Crystal record: YNiRh (P-6m2)

This crystal was derived from YNiCu (P-6m2) by replacing Cu by Rh.

Method
We optimised the atoms and lattice with plane-wave PBEsol, keeping the symmetry. For comparison we relaxed it with the hybrid HSE06, the machine-learned potential MACE-MPA-0 and r2SCAN.

Computing times, on virtual CPUs of a shared AMD EPYC server
Method | k-points | One run
PBEsol | 10×10×10 | 22 s on 1 CPU
r2SCAN | 10×10×10 | 18 s on 1 CPU
HSE06 | 8×8×8 | 50 s on 2 CPUs
HISS | 8×8×8 | 46 s on 2 CPUs
MACE-MPA-0 | n/a | under 1 s on 1 CPU
One run is the wall time to compute the 3-atom cell from scratch, at fixed geometry with those k-points, plus any analysis of its bands, orbitals and charges, which differs between methods.

The properties listed below are for a state with no moment on Ni. The Fermi velocity is from interpolated bands, which at times puts it 10 to 20% too low. HSE06 tends to make a metal's bands too wide and its moments too large, so a GGA is often nearer to measurement. The density of states is a broadened average over interpolated bands, and can be 20% or more from the value at the Fermi level itself. A review of the runs doubts the density of states from PBEsol and r2SCAN, as the average over energy may be far from the value at the Fermi level itself, and can even change the other way.

Properties
Property | PBEsol | HSE06 | MACE-MPA-0 | r2SCAN
Formation energy (eV/atom) | −0.491 | −0.599 | −0.515 | −0.550
Volume per atom (Å³) | 17.72 | 17.99 | 18.77 | 18.18
Bulk modulus (GPa) | 125 | 122 | 119 | 123
Density of states at E_F (states/eV per atom) | 0.58 | 0.22 | n/a | 0.67
Shear modulus (GPa) | 46 | 41 | 40 | 44
Debye temperature from elasticity (K) | 310 | 296 | 293 | 304
Highest phonon at Γ (cm⁻¹) | 308 | 299 | 235 | 300
Mean Fermi velocity (10⁵ m/s) | 1.6 | 3.9 | n/a | 1.6

It has no band gap in PBEsol, and the states at the Fermi level are mainly Ni d and Rh d. It has none in HSE06 or HISS either.

Stability
At 0 K, PBEsol finds no imaginary vibration in a supercell of 192 atoms.

Structure
data_YNiRh
_symmetry_space_group_name_H-M 'P-6m2'
_symmetry_Int_Tables_number 187
_cell_length_a 4.065
_cell_length_b 4.065
_cell_length_c 3.715
_cell_angle_alpha 90
_cell_angle_beta 90
_cell_angle_gamma 120
loop_
_atom_site_label
_atom_site_fract_x
_atom_site_fract_y
_atom_site_fract_z
Ni1 0.3333 0.6667 0.5
Rh1 0.6667 0.3333 0.5
Y1 0 0 0